Relaxed structures: Co3NiSi4

The amount of Al in Co3NiSi4 was varied, by putting it in place of one Si atom (next to 6 Co, 1 Ni and 6 Si) in cells of 32, 16 and 8 atoms. In each cell the atoms and the lattice relaxed.

Al substituting for Si (next to 6 Co, 1 Ni and 6 Si) in Co3NiSi4 (R3), 6.25% Al, relaxed in r2SCAN (VASP):
{"group": "R3", "cell": {"a": 12.423, "c": 7.683}, "sites": [["Al", "3a", 0, 0, 0.1568], ["Co", "9b", 0.0135, 0.6337, 0.3834], ["Co", "9b", 0.0142, 0.1364, 0.3879], ["Co", "9b", 0.0331, 0.2131, 0.7173], ["Co", "9b", 0.1775, 0.4621, 0.714], ["Ni", "3a", 0, 0, 0.8464], ["Ni", "9b", 0.0009, 0.5006, 0.8527], ["Si", "9b", 0.0005, 0.501, 0.1583], ["Si", "9b", 0.0507, 0.854, 0.9472], ["Si", "9b", 0.0507, 0.3532, 0.946], ["Si", "9b", 0.1362, 0.1166, 0.6127], ["Si", "9b", 0.1491, 0.6987, 0.9459]]}

Al substituting for Si (next to 6 Co, 1 Ni and 6 Si) in Co3NiSi4 (R3), 6.25% Al, relaxed in PBEsol (VASP):
{"group": "R3", "cell": {"a": 12.431, "c": 7.69}, "sites": [["Al", "3a", 0, 0, 0.1575], ["Co", "9b", 0.0134, 0.6338, 0.3834], ["Co", "9b", 0.0143, 0.1365, 0.3881], ["Co", "9b", 0.0331, 0.2131, 0.7173], ["Co", "9b", 0.1775, 0.4622, 0.7139], ["Ni", "3a", 0, 0, 0.8467], ["Ni", "9b", 0.0009, 0.5007, 0.8527], ["Si", "9b", 0.0005, 0.501, 0.1588], ["Si", "9b", 0.0507, 0.3534, 0.9458], ["Si", "9b", 0.0508, 0.8542, 0.9469], ["Si", "9b", 0.1363, 0.1165, 0.6126], ["Si", "9b", 0.149, 0.6987, 0.9458]]}

Al substituting for Si (next to 6 Co, 1 Ni and 6 Si) in Co3NiSi4 (R3), 12.5% Al, relaxed in r2SCAN (VASP):
{"group": "R3", "cell": {"a": 6.218, "c": 15.42}, "sites": [["Al", "3a", 0, 0, 0.4214], ["Co", "9b", 0.0884, 0.3934, 0.973], ["Co", "9b", 0.0935, 0.4085, 0.4756], ["Ni", "3a", 0, 0, 0.0734], ["Ni", "3a", 0, 0, 0.5766], ["Si", "3a", 0, 0, 0.9208], ["Si", "9b", 0.0342, 0.7631, 0.694], ["Si", "9b", 0.0437, 0.7687, 0.1934]]}

Al substituting for Si (next to 6 Co, 1 Ni and 6 Si) in Co3NiSi4 (R3), 12.5% Al, relaxed in PBEsol (VASP):
{"group": "R3", "cell": {"a": 6.221, "c": 15.435}, "sites": [["Al", "3a", 0, 0, 0.5789], ["Co", "9b", 0.0183, 0.2581, 0.1911], ["Co", "9b", 0.0285, 0.2736, 0.6937], ["Ni", "3a", 0, 0, 0.4235], ["Ni", "3a", 0, 0, 0.9266], ["Si", "3a", 0, 0, 0.0793], ["Si", "9b", 0.0968, 0.7012, 0.9727], ["Si", "9b", 0.1023, 0.7106, 0.4732]]}

Al substituting for Si (next to 6 Co, 1 Ni and 6 Si) in Co3NiSi4 (R3), 25% Al, relaxed in r2SCAN (VASP):
{"group": "R3", "cell": {"a": 6.228, "c": 7.775}, "sites": [["Al", "3a", 0, 0, 0.8434], ["Co", "9b", 0.0179, 0.7546, 0.6139], ["Ni", "3a", 0, 0, 0.1519], ["Si", "9b", 0.0969, 0.3909, 0.0544]]}

Al substituting for Si (next to 6 Co, 1 Ni and 6 Si) in Co3NiSi4 (R3), 25% Al, relaxed in PBEsol (VASP):
{"group": "R3", "cell": {"a": 6.23, "c": 7.783}, "sites": [["Al", "3a", 0, 0, 0.843], ["Co", "9b", 0.018, 0.7547, 0.6139], ["Ni", "3a", 0, 0, 0.1516], ["Si", "9b", 0.0974, 0.3912, 0.0546]]}

Al substituting for Si (next to 6 Co, 1 Ni and 6 Si) in Co3NiSi4 (R3), 25% Al, relaxed in LDA (GPAW):
{"group": "R3", "cell": {"a": 6.189, "c": 7.731}, "sites": [["Al", "3a", 0, 0, 0.8428], ["Co", "9b", 0.0181, 0.7546, 0.614], ["Ni", "3a", 0, 0, 0.1515], ["Si", "9b", 0.0974, 0.3908, 0.0546]]}
